Relaxed structures: HgSbAs

Superlattices of HgSbAs and HgBiAs were built with (11-20) interfaces. Each has n planes of Sb and then n of Bi, and n was varied. Indices refer to the conventional cell of the ordered crystal (R3m). Each stands free: its atoms and lattice relaxed, so the two kinds of layer share one in-plane lattice. The two pure crystals are given unstrained, in the same structure.

HgSbAs (R3m), relaxed in PBEsol (VASP):
{"group": "R3m", "cell": {"a": 3.891, "c": 17.885}, "sites": [["As", "3a", 0, 0, 0.215], ["Hg", "3a", 0, 0, 0.9966], ["Sb", "3a", 0, 0, 0.4618]]}

HgBiAs (R3m), relaxed in r2SCAN (VASP) (doubtful: it relaxed to a cell whose proportions differ from the given one's by over 8%):
{"group": "R3m", "cell": {"a": 4.03, "c": 20.291}, "sites": [["As", "3a", 0, 0, 0.2096], ["Bi", "3a", 0, 0, 0.4678], ["Hg", "3a", 0, 0, 0.9959]]}
